Relaxed structures: Hf3Zr2N5

The amount of C in Hf3Zr2N5 was varied, by putting it in place of one N atom (site 3 of 3) in cells of 20 and 10 atoms. In each cell the atoms and the lattice relaxed.

Hf3Zr2N5 (Immm), relaxed in r2SCAN (VASP):
{"group": "Immm", "cell": {"a": 3.208, "b": 4.541, "c": 16.085}, "sites": [["Hf", "2c", 0, 0, 0.5], ["Hf", "4i", 0, 0, 0.3007], ["N", "2b", 0, 0.5, 0.5], ["N", "4j", 0, 0.5, 0.0997], ["N", "4j", 0, 0.5, 0.2963], ["Zr", "4i", 0, 0, 0.1001]]}

C substituting for N (site 3 of 3) in Hf3Zr2N5 (Immm), 10% C, relaxed in r2SCAN (VASP):
{"group": "C2/m", "cell": {"a": 5.581, "b": 16.107, "c": 5.58, "beta": 109.53}, "sites": [["C", "2d", 0, 0.5, 0.5], ["Hf", "4i", 0.2467, 0.5, 0.2536], ["Hf", "8j", 0.2485, 0.1994, 0.7497], ["N", "2a", 0, 0, 0], ["N", "4g", 0, 0.2043, 0], ["N", "4g", 0, 0.3995, 0], ["N", "4h", 0, 0.1001, 0.5], ["N", "4h", 0, 0.2962, 0.5], ["Zr", "8j", 0.2478, 0.4004, 0.7472]]}

C substituting for N (site 3 of 3) in Hf3Zr2N5 (Immm), 20% C, relaxed in r2SCAN (VASP):
10
Lattice="3.2315 0 0 0 4.564 0 1.6158 2.282 8.0799" pbc="T T T"
C 1.616 0 0
Hf 1.616 2.282 0
N 3.231 2.282 1.633
Zr 3.232 4.564 1.602
Hf 1.616 2.282 3.221
N 1.616 4.564 3.308
N 3.231 2.282 4.772
Hf 3.232 4.564 4.859
N 1.616 4.564 6.447
Zr 1.616 2.282 6.478
